Trigonal Pb3Hg2STe4 from first principles

This crystal was modelled from Pb3Cd2STe4 (R3m; itself made from PbTe by substitution) by replacing Cd by Hg.

VASP relaxed the cell in HSE06, with PBE PAW potentials (S, Te_GW, Hg, Pb_d), a 450 eV cutoff, Gaussian smearing of 0.1 eV, 25% exact exchange screened at 0.2 1/Å, and energies, forces and stresses corrected to twice the k-points along each axis by r2SCAN's change. A copy was also relaxed with r2SCAN (VASP), the machine-learned potential MACE-MPA-0 and PBEsol (Quantum ESPRESSO).

Computing times, on virtual CPUs of a shared Intel Xeon server
Method | k-points | One run
HSE06 (VASP) | 3×3×3 | not given
PBEsol (Quantum ESPRESSO) | 8×8×8 | 4.8 min on 16 CPUs
r2SCAN (VASP) | 8×8×8 | not given
MACE-MPA-0 | n/a | under 1 s on 1 CPU
One run is the wall time to compute the 10-atom cell from scratch, at fixed geometry with those k-points, plus any analysis of its bands, orbitals and charges, which differs between methods. Semilocal runs correct the energies, forces and stresses of HSE06 (VASP) for a coarse k-mesh, and a single run's time leaves them out.

A machine-learned potential finds that this structure, once disturbed, distorts and gains at least 75 meV per atom. Spin-orbit coupling is left out of the properties listed below, though the crystal holds Hg, Pb and Te. The formation energy's elemental references include the S8 molecule. The HSE06 k-mesh is coarse, which can put its gap about 0.1 eV off.

Method | Band gap (eV) | Formation energy (eV/atom) | Volume per atom (Å³)
HSE06 | 0.51 | −0.272 | 32.17
r2SCAN | 0.11 | −0.298 | 31.66
MACE-MPA-0 | n/a | −0.253 | 32.05
PBEsol | 0.00 | −0.218 | 29.15

At 0 K, MACE-MPA-0 finds it unstable, with imaginary vibration at the zone centre (down to 27i cm⁻¹).

data_Pb3Hg2STe4
_symmetry_space_group_name_H-M 'R3m'
_symmetry_Int_Tables_number 160
_cell_length_a 4.482
_cell_length_b 4.482
_cell_length_c 55.466
_cell_angle_alpha 90
_cell_angle_beta 90
_cell_angle_gamma 120
loop_
_atom_site_label
_atom_site_fract_x
_atom_site_fract_y
_atom_site_fract_z
S1 0 0 0.402
Hg1 0 0 0.6965
Hg2 0 0 0.8945
Te1 0 0 0.0101
Te2 0 0 0.8001
Te3 0 0 0.2073
Te4 0 0 0.6029
Pb1 0 0 0.0902
Pb2 0 0 0.4967
Pb3 0 0 0.2998